Orthorhombic HfZr2Pt3In3 from first principles

HfZr2Pt3In3 was built from ZrPtAl (P-62m) by replacing Al by Zn, then replacing 33.3% of the Zr by Hf in an ordered pattern, then replacing Zn by In.

We optimised the atoms and lattice with plane-wave r2SCAN in our DFT code, keeping the symmetry. For comparison we relaxed it with PBEsol (our DFT code) and the machine-learned potential PET-OMAD-S.

Computing times, on virtual CPUs of a shared AMD EPYC server
Method | k-points | One run
r2SCAN (our DFT code) | 5×5×9 | 88 s on 1 CPU
PBEsol (our DFT code) | 5×5×9 | 68 s on 1 CPU
r2SCAN+rVV10 (VASP) | 5×5×9 | not given
HSE06 (our DFT code) | 5×5×9 | 67 s on 8 CPUs
PET-OMAD-S | n/a | under 1 s on 1 CPU
One run is the wall time to compute the 9-atom cell from scratch, at fixed geometry with those k-points, plus any analysis of its bands, orbitals and charges, which differs between methods.

A machine-learned potential finds that this structure, once disturbed, distorts and gains at least 15 meV per atom. The density of states is a broadened average over interpolated bands, and can be 20% or more from the value at the Fermi level itself.

Property | r2SCAN | PBEsol | PET-OMAD-S
Formation energy (eV/atom) | −0.896 | −0.811 | −0.801
Volume per atom (Å³) | 19.46 | 19.03 | 19.02
Bulk modulus (GPa) | n/a | 156 | 148
Density of states at E_F (states/eV per atom) | 0.26 | 0.33 | n/a
Shear modulus (GPa) | n/a | 60 | 57
Debye temperature from elasticity (K) | n/a | 274 | 266

It has no band gap in r2SCAN. It has none in HSE06 either.

At 0 K, r2SCAN finds no imaginary vibration at the zone centre, though PET-OMAD-S finds it unstable, with imaginary vibration in a supercell of 18 atoms (down to 70i cm⁻¹).

The crystal is orthorhombic (Amm2). Its primitive cell in POSCAR format:
HfZr2Pt3In3
1.0
7.434 -0.0174 0
-3.7321 6.4642 0
0 0 3.6486
In Hf Zr Pt
3 1 2 3
Direct
0 0.2657 0.5
0.2707 0.0024 0.5
0.7293 0.7318 0.5
0 0.6025 0
0.6027 0.0001 0
0.3973 0.3974 0
0 0.9961 0
0.6719 0.338 0.5
0.3281 0.6661 0.5